Relaxed structures: K2PdHg2Cl8

Biaxial strain was applied to K2PdHg2Cl8 in the (100) plane. Positive strain is tensile. The atoms and the rest of the lattice relaxed, so that the only stress is the imposed one.

K2PdHg2Cl8 (C2/m), relaxed in LDA (SIESTA) (doubtful: it relaxed to a cell whose proportions differ from the given one's by over 8%):
{"group": "C2/m", "cell": {"a": 11.062, "b": 6.228, "c": 8.858, "beta": 107.14}, "sites": [["Cl", "4i", 0.0958, 0, 0.6974], ["Cl", "4i", 0.1375, 0.5, 0.4916], ["Cl", "8j", 0.1377, 0.2498, 0.1427], ["Hg", "4i", 0.1348, 0, 0.4113], ["K", "4i", 0.1033, 0.5, 0.8242], ["Pd", "2a", 0, 0, 0]]}

K2PdHg2Cl8 (C2/m), -1.5% biaxial strain in the (100) plane, relaxed in HSE06 (VASP):
{"group": "C2/m", "cell": {"a": 11.426, "b": 6.809, "c": 9.975, "beta": 106.72}, "sites": [["Cl", "4i", 0.0803, 0, 0.6878], ["Cl", "4i", 0.1563, 0.5, 0.516], ["Cl", "8j", 0.1297, 0.2378, 0.1256], ["Hg", "4i", 0.1323, 0, 0.3928], ["K", "4i", 0.1098, 0.5, 0.8435], ["Pd", "2a", 0, 0, 0]]}

K2PdHg2Cl8 (C2/m), -1.5% biaxial strain in the (100) plane, relaxed in PBEsol (VASP):
{"group": "C2/m", "cell": {"a": 11.224, "b": 6.562, "c": 9.507, "beta": 107.29}, "sites": [["Cl", "4i", 0.0856, 0, 0.692], ["Cl", "4i", 0.1483, 0.5, 0.5025], ["Cl", "8j", 0.1332, 0.2432, 0.1318], ["Hg", "4i", 0.1337, 0, 0.4008], ["K", "4i", 0.1058, 0.5, 0.8331], ["Pd", "2a", 0, 0, 0]]}

K2PdHg2Cl8 (C2/m), -1.5% biaxial strain in the (100) plane, relaxed in r2SCAN (VASP):
{"group": "C2/m", "cell": {"a": 11.336, "b": 6.626, "c": 9.564, "beta": 107.58}, "sites": [["Cl", "4i", 0.0837, 0, 0.6934], ["Cl", "4i", 0.1487, 0.5, 0.5011], ["Cl", "8j", 0.1353, 0.2433, 0.1302], ["Hg", "4i", 0.1343, 0, 0.4004], ["K", "4i", 0.1034, 0.5, 0.8321], ["Pd", "2a", 0, 0, 0]]}

K2PdHg2Cl8 (C2/m), -1.5% biaxial strain in the (100) plane, relaxed in LDA (SIESTA) (doubtful: it relaxed to a cell whose proportions differ from the given one's by over 8%):
{"group": "C2/m", "cell": {"a": 11.166, "b": 6.135, "c": 8.727, "beta": 106.96}, "sites": [["Cl", "4i", 0.0943, 0, 0.6995], ["Cl", "4i", 0.1373, 0.5, 0.4912], ["Cl", "8j", 0.1389, 0.2506, 0.1427], ["Hg", "4i", 0.1358, 0, 0.4141], ["K", "4i", 0.1021, 0.5, 0.8233], ["Pd", "2a", 0, 0, 0]]}

K2PdHg2Cl8 (C2/m), +1.5% biaxial strain in the (100) plane, relaxed in HSE06 (VASP):
{"group": "C2/m", "cell": {"a": 11.284, "b": 7.016, "c": 10.283, "beta": 105.98}, "sites": [["Cl", "4i", 0.0834, 0, 0.6847], ["Cl", "4i", 0.1578, 0.5, 0.5278], ["Cl", "8j", 0.1274, 0.2327, 0.1232], ["Hg", "4i", 0.1299, 0, 0.3885], ["K", "4i", 0.1124, 0.5, 0.8518], ["Pd", "2a", 0, 0, 0]]}

K2PdHg2Cl8 (C2/m), +1.5% biaxial strain in the (100) plane, relaxed in PBEsol (VASP):
{"group": "C2/m", "cell": {"a": 11.091, "b": 6.762, "c": 9.796, "beta": 107.68}, "sites": [["Cl", "4i", 0.0881, 0, 0.6903], ["Cl", "4i", 0.1481, 0.5, 0.5066], ["Cl", "8j", 0.1319, 0.2384, 0.1314], ["Hg", "4i", 0.1324, 0, 0.3975], ["K", "4i", 0.1064, 0.5, 0.8389], ["Pd", "2a", 0, 0, 0]]}

K2PdHg2Cl8 (C2/m), +1.5% biaxial strain in the (100) plane, relaxed in r2SCAN (VASP):
{"group": "C2/m", "cell": {"a": 11.211, "b": 6.828, "c": 9.855, "beta": 107.98}, "sites": [["Cl", "4i", 0.086, 0, 0.6921], ["Cl", "4i", 0.1486, 0.5, 0.5042], ["Cl", "8j", 0.1341, 0.2387, 0.13], ["Hg", "4i", 0.1332, 0, 0.3978], ["K", "4i", 0.1042, 0.5, 0.8383], ["Pd", "2a", 0, 0, 0]]}

K2PdHg2Cl8 (C2/m), +1.5% biaxial strain in the (100) plane, relaxed in LDA (SIESTA) (doubtful: it relaxed to a cell whose proportions differ from the given one's by over 8%):
{"group": "C2/m", "cell": {"a": 10.965, "b": 6.322, "c": 8.992, "beta": 107.41}, "sites": [["Cl", "4i", 0.0977, 0, 0.6957], ["Cl", "4i", 0.1379, 0.5, 0.4923], ["Cl", "8j", 0.1366, 0.2486, 0.1428], ["Hg", "4i", 0.1335, 0, 0.4083], ["K", "4i", 0.1041, 0.5, 0.8249], ["Pd", "2a", 0, 0, 0]]}

K2PdHg2Cl8 (C2/m), +3% biaxial strain in the (100) plane, relaxed in HSE06 (VASP):
{"group": "C2/m", "cell": {"a": 11.199, "b": 7.12, "c": 10.44, "beta": 105.09}, "sites": [["Cl", "4i", 0.0857, 0, 0.682], ["Cl", "4i", 0.1594, 0.5, 0.5377], ["Cl", "8j", 0.1256, 0.23, 0.1214], ["Hg", "4i", 0.1279, 0, 0.385], ["K", "4i", 0.1144, 0.5, 0.8562], ["Pd", "2a", 0, 0, 0]]}

K2PdHg2Cl8 (C2/m), +3% biaxial strain in the (100) plane, relaxed in PBEsol (VASP):
{"group": "C2/m", "cell": {"a": 11.025, "b": 6.862, "c": 9.941, "beta": 107.72}, "sites": [["Cl", "4i", 0.0898, 0, 0.6893], ["Cl", "4i", 0.1485, 0.5, 0.5095], ["Cl", "8j", 0.1311, 0.2357, 0.131], ["Hg", "4i", 0.1314, 0, 0.3957], ["K", "4i", 0.107, 0.5, 0.842], ["Pd", "2a", 0, 0, 0]]}

K2PdHg2Cl8 (C2/m), +3% biaxial strain in the (100) plane, relaxed in r2SCAN (VASP):
{"group": "C2/m", "cell": {"a": 11.151, "b": 6.929, "c": 10.001, "beta": 108.12}, "sites": [["Cl", "4i", 0.0875, 0, 0.6915], ["Cl", "4i", 0.1488, 0.5, 0.5058], ["Cl", "8j", 0.1334, 0.2361, 0.1299], ["Hg", "4i", 0.1324, 0, 0.3967], ["K", "4i", 0.1046, 0.5, 0.8415], ["Pd", "2a", 0, 0, 0]]}

K2PdHg2Cl8 (C2/m), +3% biaxial strain in the (100) plane, relaxed in LDA (SIESTA) (doubtful: it relaxed to a cell whose proportions differ from the given one's by over 8%):
{"group": "C2/m", "cell": {"a": 10.891, "b": 6.416, "c": 9.122, "beta": 107.84}, "sites": [["Cl", "4i", 0.0996, 0, 0.6941], ["Cl", "4i", 0.1379, 0.5, 0.4928], ["Cl", "8j", 0.1353, 0.2471, 0.1437], ["Hg", "4i", 0.1324, 0, 0.4066], ["K", "4i", 0.1048, 0.5, 0.8254], ["Pd", "2a", 0, 0, 0]]}

K2PdHg2Cl8 (C2/m), +3% biaxial strain in the (100) plane, other dimensions held, relaxed in HSE06 (VASP):
{"group": "C2/m", "cell": {"a": 11.385, "b": 7.12, "c": 10.432, "beta": 107.07}, "sites": [["Cl", "4i", 0.082, 0, 0.6853], ["Cl", "4i", 0.1584, 0.5, 0.5273], ["Cl", "8j", 0.1276, 0.2298, 0.1229], ["Hg", "4i", 0.1302, 0, 0.3881], ["K", "4i", 0.1131, 0.5, 0.8566], ["Pd", "2a", 0, 0, 0]]}

K2PdHg2Cl8 (C2/m), +3% biaxial strain in the (100) plane, other dimensions held, relaxed in PBEsol (VASP):
{"group": "C2/m", "cell": {"a": 11.186, "b": 6.862, "c": 9.941, "beta": 108.0}, "sites": [["Cl", "4i", 0.0867, 0, 0.6889], ["Cl", "4i", 0.1505, 0.5, 0.5101], ["Cl", "8j", 0.1305, 0.2357, 0.1306], ["Hg", "4i", 0.1319, 0, 0.3956], ["K", "4i", 0.108, 0.5, 0.8429], ["Pd", "2a", 0, 0, 0]]}

K2PdHg2Cl8 (C2/m), +3% biaxial strain in the (100) plane, other dimensions held, relaxed in r2SCAN (VASP):
{"group": "C2/m", "cell": {"a": 11.303, "b": 6.929, "c": 10.001, "beta": 108.29}, "sites": [["Cl", "4i", 0.0847, 0, 0.691], ["Cl", "4i", 0.1508, 0.5, 0.507], ["Cl", "8j", 0.1327, 0.2361, 0.1293], ["Hg", "4i", 0.1327, 0, 0.3963], ["K", "4i", 0.1057, 0.5, 0.8425], ["Pd", "2a", 0, 0, 0]]}

K2PdHg2Cl8 (C2/m), +3% biaxial strain in the (100) plane, other dimensions held, relaxed in LDA (SIESTA) (doubtful: it relaxed to a cell whose proportions differ from the given one's by over 8%):
{"group": "C2/m", "cell": {"a": 11.084, "b": 6.416, "c": 9.125, "beta": 107.58}, "sites": [["Cl", "4i", 0.097, 0, 0.6922], ["Cl", "4i", 0.1411, 0.5, 0.4945], ["Cl", "8j", 0.1331, 0.2466, 0.1438], ["Hg", "4i", 0.1322, 0, 0.4069], ["K", "4i", 0.1056, 0.5, 0.8245], ["Pd", "2a", 0, 0, 0]]}
